Relaxed structures: Nb3Mo3Al2

In Nb3Mo3Al2, every Mo atom was replaced by Ta or W. Each began in the structure of Nb3Mo3Al2, and the atoms and the lattice relaxed within its symmetry.

Nb3Mo3Al2 (Pmm2), relaxed in PBE (CP2K):
{"group": "Pmm2", "cell": {"a": 5.09, "b": 5.097, "c": 5.087}, "sites": [["Al", "1a", 0, 0, 0.0026], ["Al", "1d", 0.5, 0.5, 0.4988], ["Mo", "1b", 0, 0.5, 0.2507], ["Mo", "2e", 0.2508, 0, 0.4988], ["Nb", "1b", 0, 0.5, 0.7478], ["Nb", "2h", 0.5, 0.2478, 0.0012]]}

Nb3Ta3Al2 (Pmm2), relaxed in PBEsol (GPAW):
{"group": "Pmm2", "cell": {"a": 5.08, "b": 5.222, "c": 5.144}, "sites": [["Al", "1a", 0, 0, 0.0017], ["Al", "1d", 0.5, 0.5, 0.4981], ["Nb", "1c", 0.5, 0, 0.2557], ["Nb", "2f", 0.2447, 0.5, 0.9981], ["Ta", "1c", 0.5, 0, 0.7444], ["Ta", "2g", 0, 0.2478, 0.502]]}

Nb3Ta3Al2 (Pmm2), relaxed in PBE (CP2K):
{"group": "Pmm2", "cell": {"a": 5.134, "b": 5.274, "c": 5.205}, "sites": [["Al", "1a", 0, 0, 0.0015], ["Al", "1d", 0.5, 0.5, 0.4983], ["Nb", "1c", 0.5, 0, 0.256], ["Nb", "2f", 0.2454, 0.5, 0.9977], ["Ta", "1c", 0.5, 0, 0.7438], ["Ta", "2g", 0, 0.2473, 0.5024]]}

Nb3W3Al2 (Pmm2), relaxed in PBEsol (GPAW):
{"group": "Pmm2", "cell": {"a": 4.995, "b": 5.073, "c": 5.051}, "sites": [["Al", "1a", 0, 0, 0.9992], ["Al", "1d", 0.5, 0.5, 0.5006], ["Nb", "1c", 0.5, 0, 0.2519], ["Nb", "2f", 0.2482, 0.5, 0.998], ["W", "1c", 0.5, 0, 0.7474], ["W", "2g", 0, 0.2493, 0.5025]]}

Nb3W3Al2 (Pmm2), relaxed in LDA (VASP):
{"group": "Pmm2", "cell": {"a": 4.972, "b": 5.044, "c": 5.024}, "sites": [["Al", "1a", 0, 0, 0.9989], ["Al", "1d", 0.5, 0.5, 0.5008], ["Nb", "1c", 0.5, 0, 0.252], ["Nb", "2f", 0.248, 0.5, 0.9981], ["W", "1c", 0.5, 0, 0.7475], ["W", "2g", 0, 0.2495, 0.5024]]}

Nb3W3Al2 (Pmm2), relaxed in PBE (CP2K):
{"group": "Pmm2", "cell": {"a": 5.05, "b": 5.121, "c": 5.105}, "sites": [["Al", "1a", 0, 0, 0.9989], ["Al", "1d", 0.5, 0.5, 0.5011], ["Nb", "1c", 0.5, 0, 0.2518], ["Nb", "2f", 0.2483, 0.5, 0.9979], ["W", "1c", 0.5, 0, 0.7468], ["W", "2g", 0, 0.2491, 0.5029]]}

Nb3Ta3Al2 (Pmm2), held on the lattice of Nb3Mo3Al2, relaxed in r2SCAN (VASP):
{"group": "Pmm2", "cell": {"a": 5.059, "b": 5.068, "c": 5.055}, "sites": [["Al", "1a", 0, 0, 0.0017], ["Al", "1d", 0.5, 0.5, 0.4984], ["Nb", "1c", 0.5, 0, 0.2525], ["Nb", "2f", 0.2471, 0.5, 0.9983], ["Ta", "1c", 0.5, 0, 0.7471], ["Ta", "2g", 0, 0.2491, 0.5018]]}

Nb3Ta3Al2 (Pmm2), held on the lattice of Nb3Mo3Al2, relaxed in PBEsol (GPAW):
{"group": "Pmm2", "cell": {"a": 5.024, "b": 5.032, "c": 5.025}, "sites": [["Al", "1a", 0, 0, 0.0019], ["Al", "1d", 0.5, 0.5, 0.4984], ["Nb", "1c", 0.5, 0, 0.2516], ["Nb", "2f", 0.2484, 0.5, 0.9984], ["Ta", "1c", 0.5, 0, 0.7479], ["Ta", "2g", 0, 0.2493, 0.5017]]}

Nb3Ta3Al2 (Pmm2), held on the lattice of Nb3Mo3Al2, relaxed in PBE (CP2K):
{"group": "Pmm2", "cell": {"a": 5.09, "b": 5.096, "c": 5.088}, "sites": [["Al", "1a", 0, 0, 0.9982], ["Al", "1d", 0.5, 0.5, 0.5015], ["Nb", "1b", 0, 0.5, 0.748], ["Nb", "2h", 0.5, 0.2481, 0.002], ["Ta", "1b", 0, 0.5, 0.2527], ["Ta", "2e", 0.249, 0, 0.4978]]}
